Computed properties of LiHg2TlTe4 (P1)

This crystal was derived from LiHg2TlS4 (I-42m) by replacing S by Te, then rearranging the Li and Hg atoms into a pattern of space group P1.

The geometry is from PBEsol (VASP, 520 eV cutoff). Single-point runs followed with the hybrid HSE06 (VASP). Values from the machine-learned potential PET-OMAD-S follow a separate relaxation.

Computing times, on virtual CPUs of a shared Intel Xeon server
Method | k-points | One run
PBEsol (VASP) | 3×3×3 | not given
r2SCAN (GPAW) | 3×3×3 | 8.1 min on 8 CPUs
PBE0-1/3 (VASP) | 2×2×2 | not given
HSE06 (VASP) | 2×2×2 | not given
PET-OMAD-S | n/a | under 1 s on 1 CPU
One run is the wall time to compute the 16-atom cell from scratch, at fixed geometry with those k-points, plus any analysis of its bands, orbitals and charges, which differs between methods.

Spin-orbit coupling is left out of the properties listed below, though the crystal holds Hg, Te and Tl.

The crystal is triclinic (P1). Its primitive cell in fractional coordinates:
a, b, c = 7.892, 7.939, 9.169 Å; α, β, γ = 90.04°, 90.09°, 70.82°
Li 0.9904 0.0124 0.0018
Li 0.9928 0.5101 0.251
Hg 0.5048 0.4913 0.496
Hg 0.506 0.9924 0.7536
Hg 0.515 0.002 0.2429
Hg 0.9832 0.4973 0.7552
Te 0.8889 0.3708 0.0126
Te 0.3815 0.8728 0.4965
Te 0.3589 0.3761 0.2504
Te 0.8815 0.8729 0.7607
Te 0.3595 0.8845 0.0011
Te 0.8811 0.3796 0.4926
Te 0.8854 0.8661 0.2377
Te 0.3702 0.3727 0.7481
Tl 0.51 0.5017 0.0035
Tl 0.9909 0.9971 0.4963

Property | Method and value
Band gap (eV) | PBEsol gives 0.03, HSE06 gives 0.54
Formation energy (eV/atom) | PBEsol gives −0.267, PET-OMAD-S gives −0.265
Volume per atom (Å³) | PBEsol gives 33.91, PET-OMAD-S gives 33.88
Bulk modulus (GPa) | PET-OMAD-S gives 29

The PBEsol gap is so narrow that the bands may be crossed or inverted. PBE0-1/3 typically makes a semiconductor's gap 1.1 eV too wide. The hybrid PBE0-1/3 in the program VASP disagrees on the band gap, giving 1.61 eV.

At 0 K, PET-OMAD-S finds no imaginary vibration in a supercell of 64 atoms.